Relaxed structures: SiO2

A uniaxial stress strained SiO2 along [110]. Positive strain is tensile. The atoms and the rest of the lattice relaxed, so that the only stress is the imposed one.

SiO2 (P42/mnm), -1.2% uniaxial strain along [110], relaxed in PBE (VASP):
{"group": "Cmmm", "cell": {"a": 5.915, "b": 5.98, "c": 2.703}, "sites": [["O", "4g", 0.194, 0.5, 0], ["O", "4j", 0, 0.1938, 0.5], ["Si", "2a", 0, 0, 0], ["Si", "2c", 0, 0.5, 0.5]]}

SiO2 (P42/mnm), +1.2% uniaxial strain along [110], relaxed in PBE (VASP):
{"group": "Cmmm", "cell": {"a": 5.995, "b": 6.059, "c": 2.685}, "sites": [["O", "4h", 0.1925, 0, 0.5], ["O", "4i", 0, 0.3078, 0], ["Si", "2a", 0, 0, 0], ["Si", "2c", 0, 0.5, 0.5]]}

SiO2 (P42/mnm), +2.4% uniaxial strain along [110], relaxed in PBE (VASP):
{"group": "Cmmm", "cell": {"a": 6.004, "b": 6.131, "c": 2.676}, "sites": [["O", "4h", 0.1919, 0, 0.5], ["O", "4i", 0, 0.3089, 0], ["Si", "2a", 0, 0, 0], ["Si", "2c", 0, 0.5, 0.5]]}

SiO2 (P42/mnm), +2.4% uniaxial strain along [110], other dimensions held, relaxed in PBE (VASP):
{"group": "Cmmm", "cell": {"a": 5.987, "b": 6.131, "c": 2.693}, "sites": [["O", "4h", 0.1921, 0, 0.5], ["O", "4i", 0, 0.3087, 0], ["Si", "2a", 0, 0, 0], ["Si", "2c", 0, 0.5, 0.5]]}
